Monoclinic CoPAs2Cl2 from first principles

The starting structure is that of CrPS4 (C2), with S replaced by equal parts of As and Cl and Cr replaced by Co in one ordered arrangement.

How was it computed?
rev-vdW-DF2: plane-wave DFT (VASP), gave the structure

Computing times, on virtual CPUs of a shared server
Method | k-points | One run
rev-vdW-DF2 (VASP) | 4×4×4 | 4.4 min on 6 CPUs
One run is the wall time to compute the 12-atom cell from scratch, at fixed geometry with those k-points, plus any analysis of its bands, orbitals and charges, which differs between methods.

The formation energy's elemental references include orthorhombic P. The spins were started parallel, and another order may lie lower.

Where are the atoms?
data_CoPAs2Cl2
_symmetry_space_group_name_H-M 'C2'
_symmetry_Int_Tables_number 5
_cell_length_a 12.462
_cell_length_b 6.686
_cell_length_c 6.826
_cell_angle_alpha 90
_cell_angle_beta 114.87
_cell_angle_gamma 90
loop_
_atom_site_label
_atom_site_fract_x
_atom_site_fract_y
_atom_site_fract_z
P1 0.2379 0.2771 0.0925
Cl1 0.1288 0.7703 0.2517
Cl2 0.3747 0.4696 0.2918
Co1 0 0.5469 0
Co2 0 0.9759 0
As1 0.0887 0.2628 0.2169
As2 0.3779 0.0056 0.1906

What does the calculation predict?
Method | Band gap (eV) | Formation energy (eV/atom) | Spin moment per atom (μB) | Volume per atom (Å³)
rev-vdW-DF2 | 0.25 | −0.215 | 0.17 | 21.50

The rev-vdW-DF2 gap is so narrow that the bands may be crossed or inverted.